Relaxed structures: Ti2O3

In Ti2O3, a fraction x of the Ti atoms was replaced by Y. Every composition used one cell of 10 atoms with 4 of these sites, and the atoms and the lattice relaxed.

Ti2O3 (R-3c), relaxed in PBEsol (our DFT code):
{"group": "R-3c", "cell": {"a": 5.04, "c": 13.873}, "sites": [["O", "18e", 0, 0.3118, 0.25], ["Ti", "12c", 0, 0, 0.1546]]}

Ti2O3 (R-3c), relaxed in MS1 (VASP):
{"group": "R-3c", "cell": {"a": 5.16, "c": 13.703}, "sites": [["O", "18e", 0, 0.3162, 0.75], ["Ti", "12c", 0, 0, 0.1571]]}

Ti2O3 (R-3c), relaxed in HSEsol (our DFT code):
{"group": "R-3c", "cell": {"a": 5.109, "c": 13.353}, "sites": [["O", "18e", 0, 0.3159, 0.75], ["Ti", "12c", 0, 0, 0.1592]]}

Ti2O3 (R-3c), relaxed in HSE06 (our DFT code):
{"group": "R-3c", "cell": {"a": 5.159, "c": 13.418}, "sites": [["O", "18e", 0, 0.3152, 0.75], ["Ti", "12c", 0, 0, 0.1596]]}

YTi3O6 (R3), relaxed in PBEsol (our DFT code):
{"group": "R3", "cell": {"a": 5.228, "c": 13.998}, "sites": [["O", "9b", 0.0259, 0.3456, 0.4205], ["O", "9b", 0.0698, 0.7164, 0.9172], ["Ti", "3a", 0, 0, 0.1529], ["Ti", "3a", 0, 0, 0.3518], ["Ti", "3a", 0, 0, 0.8456], ["Y", "3a", 0, 0, 0.6365]]}

YTi3O6 (R3), relaxed in r2SCAN (our DFT code):
{"group": "R3", "cell": {"a": 5.267, "c": 14.011}, "sites": [["O", "9b", 0.0117, 0.3594, 0.9126], ["O", "9b", 0.0189, 0.6176, 0.4163], ["Ti", "3a", 0, 0, 0.1542], ["Ti", "3a", 0, 0, 0.6486], ["Ti", "3a", 0, 0, 0.8466], ["Y", "3a", 0, 0, 0.3638]]}

YTi3O6 (R3), relaxed in HSE06 (our DFT code):
{"group": "R3", "cell": {"a": 5.327, "c": 13.646}, "sites": [["O", "9b", 0.0313, 0.346, 0.4216], ["O", "9b", 0.0619, 0.7171, 0.9172], ["Ti", "3a", 0, 0, 0.161], ["Ti", "3a", 0, 0, 0.3456], ["Ti", "3a", 0, 0, 0.8422], ["Y", "3a", 0, 0, 0.6346]]}

YTiO3 (R3c), spin-polarized, relaxed in PBEsol (our DFT code):
{"group": "R3c", "cell": {"a": 5.432, "c": 13.753}, "sites": [["O", "18b", 0.0151, 0.4057, 0.9106], ["Ti", "6a", 0, 0, 0.1488], ["Y", "6a", 0, 0, 0.3694]]}

YTiO3 (R3c), spin-polarized, relaxed in r2SCAN (our DFT code):
{"group": "R3c", "cell": {"a": 5.505, "c": 13.604}, "sites": [["O", "18b", 0.069, 0.3476, 0.4231], ["Ti", "6a", 0, 0, 0.3516], ["Y", "6a", 0, 0, 0.129]]}

YTiO3 (R3c), spin-polarized, relaxed in MS1 (VASP):
{"group": "R3c", "cell": {"a": 5.567, "c": 13.576}, "sites": [["O", "18b", 0.0641, 0.3493, 0.4227], ["Ti", "6a", 0, 0, 0.3525], ["Y", "6a", 0, 0, 0.1295]]}

YTiO3 (R3c), spin-polarized, relaxed in HSEsol (our DFT code):
{"group": "R3c", "cell": {"a": 5.508, "c": 13.239}, "sites": [["O", "18b", 0.067, 0.3492, 0.4232], ["Ti", "6a", 0, 0, 0.3529], ["Y", "6a", 0, 0, 0.1276]]}

YTiO3 (R3c), spin-polarized, relaxed in HSE06 (our DFT code):
{"group": "R3c", "cell": {"a": 5.536, "c": 13.504}, "sites": [["O", "18b", 0.0654, 0.3493, 0.4225], ["Ti", "6a", 0, 0, 0.3527], ["Y", "6a", 0, 0, 0.1298]]}

Y3TiO6 (R3), spin-polarized, relaxed in PBEsol (our DFT code):
{"group": "R3", "cell": {"a": 5.6, "c": 14.485}, "sites": [["O", "9b", 0.0092, 0.3808, 0.4171], ["O", "9b", 0.014, 0.7259, 0.2446], ["Ti", "3a", 0, 0, 0.1501], ["Y", "3a", 0, 0, 0.3633], ["Y", "3a", 0, 0, 0.6412], ["Y", "3a", 0, 0, 0.8602]]}

Y3TiO6 (R3), spin-polarized, relaxed in HSEsol (our DFT code):
{"group": "R3", "cell": {"a": 5.61, "c": 14.336}, "sites": [["O", "9b", 0.0132, 0.3797, 0.4172], ["O", "9b", 0.0142, 0.7238, 0.2442], ["Ti", "3a", 0, 0, 0.1502], ["Y", "3a", 0, 0, 0.3628], ["Y", "3a", 0, 0, 0.6414], ["Y", "3a", 0, 0, 0.8613]]}

Y3TiO6 (R3), spin-polarized, relaxed in HSE06 (our DFT code):
{"group": "R3", "cell": {"a": 5.642, "c": 14.521}, "sites": [["O", "9b", 0.0453, 0.3465, 0.916], ["O", "9b", 0.0558, 0.6801, 0.4222], ["Ti", "3a", 0, 0, 0.8497], ["Y", "3a", 0, 0, 0.1396], ["Y", "3a", 0, 0, 0.3585], ["Y", "3a", 0, 0, 0.6378]]}

Y2O3 (R-3c), relaxed in PBEsol (our DFT code):
{"group": "R-3c", "cell": {"a": 5.753, "c": 14.946}, "sites": [["O", "18e", 0, 0.2919, 0.75], ["Y", "12c", 0, 0, 0.1414]]}

Y2O3 (R-3c), relaxed in MS1 (VASP):
{"group": "R-3c", "cell": {"a": 5.788, "c": 15.153}, "sites": [["O", "18e", 0, 0.2938, 0.75], ["Y", "12c", 0, 0, 0.1416]]}

Y2O3 (R-3c), relaxed in HSEsol (our DFT code):
{"group": "R-3c", "cell": {"a": 5.733, "c": 14.911}, "sites": [["O", "18e", 0, 0.2919, 0.75], ["Y", "12c", 0, 0, 0.1417]]}
